Relaxed structures: Ba2TiRuO6

In Ba2TiRuO6, one Ba atom in 6 was replaced by Sr or La. All runs used one cell of 30 atoms, in which the atoms and the lattice relaxed.

Sr substituting for Ba in Ba2TiRuO6 (I4/mmm), 1 in 6, spin-polarized, relaxed in r2SCAN:
{"group": "I-4m2", "cell": {"a": 5.634, "c": 23.903}, "sites": [["Ba", "2b", 0, 0, 0.5], ["Ba", "4e", 0, 0, 0.1661], ["Ba", "4e", 0, 0, 0.3338], ["O", "4f", 0, 0.5, 0.0004], ["O", "4f", 0, 0.5, 0.1656], ["O", "4f", 0, 0.5, 0.6667], ["O", "8h", 0.2484, 0.2516, 0.75], ["O", "16j", 0.2461, 0.2487, 0.0817], ["Ru", "2c", 0, 0.5, 0.25], ["Ru", "4f", 0, 0.5, 0.5825], ["Sr", "2a", 0, 0, 0], ["Ti", "2d", 0, 0.5, 0.75], ["Ti", "4f", 0, 0.5, 0.0822]]}

Sr substituting for Ba in Ba2TiRuO6 (I4/mmm), 1 in 6, spin-polarized, relaxed in PBEsol:
{"group": "I-4m2", "cell": {"a": 5.596, "c": 23.737}, "sites": [["Ba", "2b", 0, 0, 0.5], ["Ba", "4e", 0, 0, 0.1661], ["Ba", "4e", 0, 0, 0.3338], ["O", "4f", 0, 0.5, 0.0003], ["O", "4f", 0, 0.5, 0.1658], ["O", "4f", 0, 0.5, 0.6667], ["O", "8h", 0.2488, 0.2512, 0.75], ["O", "16j", 0.2465, 0.2487, 0.0819], ["Ru", "2c", 0, 0.5, 0.25], ["Ru", "4f", 0, 0.5, 0.5827], ["Sr", "2a", 0, 0, 0], ["Ti", "2d", 0, 0.5, 0.75], ["Ti", "4f", 0, 0.5, 0.0823]]}

Sr substituting for Ba in Ba2TiRuO6 (I4/mmm), 1 in 6, spin-polarized, relaxed in HSE06:
{"group": "I-4m2", "cell": {"a": 5.618, "c": 23.838}, "sites": [["Ba", "2b", 0, 0, 0.5], ["Ba", "4e", 0, 0, 0.1679], ["Ba", "4e", 0, 0, 0.3323], ["O", "4f", 0, 0.5, 0.0018], ["O", "4f", 0, 0.5, 0.1675], ["O", "4f", 0, 0.5, 0.6669], ["O", "8h", 0.2459, 0.2541, 0.75], ["O", "16j", 0.245, 0.2476, 0.082], ["Ru", "2c", 0, 0.5, 0.25], ["Ru", "4f", 0, 0.5, 0.5831], ["Sr", "2a", 0, 0, 0], ["Ti", "2d", 0, 0.5, 0.75], ["Ti", "4f", 0, 0.5, 0.0811]]}

La substituting for Ba in Ba2TiRuO6 (I4/mmm), 1 in 6, spin-polarized, relaxed in r2SCAN:
{"group": "I-4m2", "cell": {"a": 5.653, "c": 23.826}, "sites": [["Ba", "2b", 0, 0, 0.5], ["Ba", "4e", 0, 0, 0.1669], ["Ba", "4e", 0, 0, 0.3336], ["La", "2a", 0, 0, 0], ["O", "4f", 0, 0.5, 0.1638], ["O", "4f", 0, 0.5, 0.5001], ["O", "4f", 0, 0.5, 0.6656], ["O", "8h", 0.2467, 0.2533, 0.75], ["O", "16j", 0.24, 0.2459, 0.0794], ["Ru", "2c", 0, 0.5, 0.25], ["Ru", "4f", 0, 0.5, 0.5824], ["Ti", "2d", 0, 0.5, 0.75], ["Ti", "4f", 0, 0.5, 0.0839]]}

La substituting for Ba in Ba2TiRuO6 (I4/mmm), 1 in 6, spin-polarized, relaxed in PBEsol:
{"group": "I-4m2", "cell": {"a": 5.604, "c": 23.688}, "sites": [["Ba", "2b", 0, 0, 0.5], ["Ba", "4e", 0, 0, 0.167], ["Ba", "4e", 0, 0, 0.3334], ["La", "2a", 0, 0, 0], ["O", "4f", 0, 0.5, 0.0005], ["O", "4f", 0, 0.5, 0.1649], ["O", "4f", 0, 0.5, 0.6665], ["O", "8h", 0.2483, 0.2517, 0.75], ["O", "16j", 0.2412, 0.2453, 0.0798], ["Ru", "2c", 0, 0.5, 0.25], ["Ru", "4f", 0, 0.5, 0.5825], ["Ti", "2d", 0, 0.5, 0.75], ["Ti", "4f", 0, 0.5, 0.0833]]}

La substituting for Ba in Ba2TiRuO6 (I4/mmm), 1 in 6, spin-polarized, relaxed in HSE06:
{"group": "I-4m2", "cell": {"a": 5.639, "c": 23.775}, "sites": [["Ba", "2b", 0, 0, 0.5], ["Ba", "4e", 0, 0, 0.1665], ["Ba", "4e", 0, 0, 0.3335], ["La", "2a", 0, 0, 0], ["O", "4f", 0, 0.5, 0.1622], ["O", "4f", 0, 0.5, 0.5016], ["O", "4f", 0, 0.5, 0.6639], ["O", "8h", 0.244, 0.256, 0.75], ["O", "16j", 0.2384, 0.2465, 0.0787], ["Ru", "2c", 0, 0.5, 0.25], ["Ru", "4f", 0, 0.5, 0.5821], ["Ti", "2d", 0, 0.5, 0.75], ["Ti", "4f", 0, 0.5, 0.0849]]}
